Relaxed structures: CdZn4S2Se3

Films of CdZn4S2Se3 with (100) faces were cut to different thicknesses. Each has the bulk's composition, and bare surfaces. Indices refer to the conventional cell of the ordered crystal (Imm2). On the tetragonal axes of the simpler crystal in which S and Se aren't told apart, (100) is of the type {100}. The in-plane lattice was held at the bulk's, and all atoms relaxed.

The (100) surface of CdZn4S2Se3 (Imm2), 3.9 Å film, relaxed in HSE06:
20
Lattice="4.0139 0 0 0 28.5508 0 0 0 14.9739" pbc="T T F"
Se 0 16.135 6.047
Se 0 4.4 6.223
Se 0 10.187 6.282
S 0 27.263 6.472
S 0 21.582 6.665
Zn 2.007 5.463 7.015
Zn 2.007 17.056 7.007
Zn 2.007 11.182 7.16
Zn 2.007 22.518 7.322
Cd 2.007 28.381 7.351
Cd 0 14.105 7.623
Zn 0 8.242 7.652
Zn 0 25.457 7.814
Zn 0 2.78 7.967
Zn 0 19.739 7.958
S 2.007 7.307 8.309
S 2.007 12.988 8.502
Se 2.007 24.463 8.692
Se 2.007 18.676 8.751
Se 2.007 1.859 8.927

The (100) surface of CdZn4S2Se3 (Imm2), 3.9 Å film, relaxed in PBEsol:
20
Lattice="3.9667 0 0 0 28.2136 0 0 0 14.9739" pbc="T T F"
Se 0 15.97 6.046
Se 0 4.367 6.208
Se 0 10.043 6.311
S 0 26.946 6.463
S 0 21.308 6.607
Zn 1.983 5.401 7.047
Zn 1.983 16.866 7.036
Zn 1.983 11.042 7.189
Zn 1.983 22.231 7.286
Cd 1.983 28.055 7.371
Cd 0 13.949 7.603
Zn 0 8.124 7.688
Zn 0 25.149 7.785
Zn 0 2.759 7.938
Zn 0 19.508 7.927
S 1.983 7.202 8.367
S 1.983 12.839 8.511
Se 1.983 24.15 8.663
Se 1.983 18.473 8.766
Se 1.983 1.863 8.928

The (100) surface of CdZn4S2Se3 (Imm2), 3.9 Å film, relaxed in r2SCAN:
20
Lattice="3.9886 0 0 0 28.4435 0 0 0 14.9739" pbc="T T F"
Se 0 16.093 6.046
Se 0 4.391 6.224
Se 0 10.144 6.301
S 0 27.151 6.46
S 0 21.496 6.658
Zn 1.994 5.441 7.03
Zn 1.994 16.997 7.018
Zn 1.994 11.135 7.179
Zn 1.994 22.424 7.319
Cd 1.994 28.277 7.364
Cd 0 14.055 7.61
Zn 0 8.202 7.655
Zn 0 25.357 7.795
Zn 0 19.663 7.944
Zn 0 2.776 7.956
S 1.994 7.274 8.316
S 1.994 12.93 8.514
Se 1.994 18.613 8.75
Se 1.994 24.366 8.673
Se 1.994 1.872 8.928

The (100) surface of CdZn4S2Se3 (Imm2), 5.9 Å film, relaxed in HSE06:
30
Lattice="4.0139 0 0 0 28.5508 0 0 0 16.9479" pbc="T T F"
Se 0 15.815 6.204
Se 0 4.514 6.332
Se 0 9.958 6.326
S 0 26.958 6.426
S 0 21.437 6.459
Zn 2.007 16.969 6.812
Cd 2.007 28.305 6.799
Zn 2.007 5.685 6.898
Zn 2.007 11.128 6.897
Zn 2.007 22.487 6.866
Se 2.007 1.777 8.474
Zn 0 3.258 8.474
S 2.007 7.379 8.474
Zn 0 8.715 8.474
S 2.007 12.815 8.474
Cd 0 14.42 8.474
Se 2.007 18.74 8.474
Zn 0 20.222 8.474
Se 2.007 24.317 8.474
Zn 0 25.798 8.474
Zn 2.007 5.685 10.05
Zn 2.007 11.128 10.051
Zn 2.007 16.969 10.136
Zn 2.007 22.487 10.082
Cd 2.007 28.305 10.149
S 0 21.437 10.489
S 0 26.958 10.522
Se 0 4.514 10.616
Se 0 9.958 10.622
Se 0 15.815 10.744

The (100) surface of CdZn4S2Se3 (Imm2), 5.9 Å film, relaxed in PBEsol:
30
Lattice="3.9667 0 0 0 28.2136 0 0 0 16.9479" pbc="T T F"
Se 0 15.62 6.202
Se 0 4.466 6.338
Se 0 9.838 6.332
S 0 26.616 6.432
S 0 21.161 6.463
Zn 1.983 5.62 6.948
Zn 1.983 10.99 6.945
Zn 1.983 16.751 6.856
Zn 1.983 22.194 6.916
Cd 1.983 27.962 6.858
Se 1.983 1.79 8.474
Zn 0 3.259 8.474
S 1.983 7.323 8.474
Zn 0 8.64 8.474
S 1.983 12.684 8.474
Cd 0 14.28 8.474
Se 1.983 18.527 8.474
Zn 0 19.993 8.474
Se 1.983 24.035 8.474
Zn 0 25.503 8.474
Zn 1.983 5.62 10
Zn 1.983 10.99 10.003
Zn 1.983 22.194 10.032
Zn 1.983 16.751 10.091
Cd 1.983 27.962 10.09
S 0 21.161 10.485
S 0 26.616 10.516
Se 0 4.466 10.61
Se 0 9.838 10.616
Se 0 15.62 10.746

The (100) surface of CdZn4S2Se3 (Imm2), 5.9 Å film, relaxed in r2SCAN:
30
Lattice="3.9886 0 0 0 28.4435 0 0 0 16.9479" pbc="T T F"
Se 0 15.764 6.2
Se 0 4.514 6.338
Se 0 9.918 6.332
S 0 26.834 6.433
S 0 21.345 6.465
Zn 1.994 16.898 6.836
Cd 1.994 28.197 6.83
Zn 1.994 5.67 6.924
Zn 1.994 11.074 6.924
Zn 1.994 22.382 6.895
Se 1.994 1.8 8.474
Zn 0 3.276 8.474
S 1.994 7.366 8.474
Zn 0 8.693 8.474
S 1.994 12.764 8.474
Cd 0 14.382 8.474
Se 1.994 18.671 8.474
Zn 0 20.147 8.474
Se 1.994 24.219 8.474
Zn 0 25.694 8.474
Zn 1.994 5.67 10.024
Zn 1.994 11.074 10.024
Zn 1.994 16.898 10.112
Zn 1.994 22.382 10.053
Cd 1.994 28.197 10.118
S 0 21.345 10.483
S 0 26.834 10.515
Se 0 4.514 10.61
Se 0 9.918 10.615
Se 0 15.764 10.748

The (100) surface of CdZn4S2Se3 (Imm2), 7.9 Å film, relaxed in HSE06:
40
Lattice="4.0139 0 0 0 28.5508 0 0 0 18.9218" pbc="T T F"
S 0 26.924 6.005
Se 0 4.742 6.202
S 0 21.256 6.338
Se 0 15.721 6.403
Cd 2.007 28.223 6.546
Se 0 10.083 6.613
Zn 2.007 22.302 6.757
Zn 2.007 5.777 7.01
Zn 2.007 16.853 7.075
Zn 2.007 11.15 7.377
Zn 0 25.69 7.953
Se 2.007 1.72 8.135
Zn 0 3.17 8.062
Se 2.007 24.25 8.185
Zn 0 20.113 8.354
Zn 0 8.653 8.588
Cd 0 14.339 8.628
Se 2.007 18.683 8.64
S 2.007 7.341 8.686
S 2.007 12.794 8.971
S 0 27.069 9.951
S 0 21.617 10.236
Cd 2.007 0.063 10.294
Se 0 4.407 10.282
Zn 2.007 22.928 10.334
Zn 2.007 5.837 10.568
Se 0 9.974 10.737
Se 0 15.995 10.787
Zn 2.007 17.445 10.86
Zn 2.007 11.414 10.969
Zn 0 25.426 11.545
Zn 0 2.578 11.847
Zn 0 20.052 11.912
Zn 0 8.027 12.165
Se 2.007 24.358 12.309
Cd 0 13.948 12.376
Se 2.007 1.446 12.519
S 2.007 6.981 12.584
Se 2.007 19.017 12.72
S 2.007 12.648 12.917

The (100) surface of CdZn4S2Se3 (Imm2), 7.9 Å film, relaxed in PBEsol:
40
Lattice="3.9667 0 0 0 28.2136 0 0 0 18.9218" pbc="T T F"
S 0 26.588 5.985
Se 0 4.722 6.208
S 0 20.962 6.35
Se 0 15.508 6.448
Cd 1.983 27.874 6.588
Se 0 9.974 6.663
Zn 1.983 21.996 6.802
Zn 1.983 5.722 7.064
Zn 1.983 16.619 7.156
Zn 1.983 11.015 7.468
Zn 0 25.389 7.928
Se 1.983 1.73 8.113
Zn 0 3.167 8.051
Se 1.983 23.962 8.164
Zn 0 19.877 8.372
Zn 0 8.569 8.629
S 1.983 7.275 8.717
Cd 0 14.187 8.688
Se 1.983 18.462 8.67
S 1.983 12.648 9.037
S 0 26.754 9.885
Cd 1.983 0.08 10.234
S 0 21.381 10.205
Se 0 4.355 10.252
Zn 1.983 22.676 10.292
Zn 1.983 5.771 10.549
Se 0 9.856 10.757
Se 0 15.837 10.809
Zn 1.983 17.273 10.871
Zn 1.983 11.282 10.994
Zn 0 25.121 11.454
Zn 0 2.512 11.766
Zn 0 19.829 11.858
Zn 0 7.889 12.12
Cd 0 13.767 12.334
Se 1.983 24.08 12.259
Se 1.983 1.401 12.474
S 1.983 6.855 12.572
Se 1.983 18.829 12.714
S 1.983 12.481 12.937

The (100) surface of CdZn4S2Se3 (Imm2), 7.9 Å film, relaxed in r2SCAN:
40
Lattice="3.9886 0 0 0 28.4435 0 0 0 18.9218" pbc="T T F"
S 0 26.795 5.991
Se 0 4.753 6.211
S 0 21.153 6.346
Se 0 15.665 6.422
Se 0 10.053 6.648
Cd 1.994 28.102 6.572
Zn 1.994 22.188 6.779
Zn 1.994 5.767 7.038
Zn 1.994 16.779 7.115
Zn 1.994 11.103 7.432
Zn 0 25.582 7.934
Se 1.994 1.739 8.116
Zn 0 3.184 8.057
Se 1.994 24.149 8.167
Zn 0 20.039 8.364
Zn 0 8.628 8.613
S 1.994 7.323 8.702
Cd 0 14.3 8.657
Se 1.994 18.615 8.651
S 1.994 12.74 9.012
S 0 26.962 9.909
S 0 21.545 10.22
Cd 1.994 0.078 10.265
Se 0 4.393 10.27
Zn 1.994 22.85 10.309
Zn 1.994 5.818 10.558
Se 0 9.927 10.754
Se 0 15.96 10.806
Zn 1.994 17.406 10.865
Zn 1.994 11.36 10.988
Zn 0 25.325 11.49
Zn 0 2.557 11.807
Zn 0 19.989 11.884
Zn 0 7.967 12.142
Se 1.994 24.275 12.273
Cd 0 13.88 12.35
Se 1.994 1.443 12.499
S 1.994 6.931 12.576
Se 1.994 18.975 12.711
S 1.994 12.574 12.93
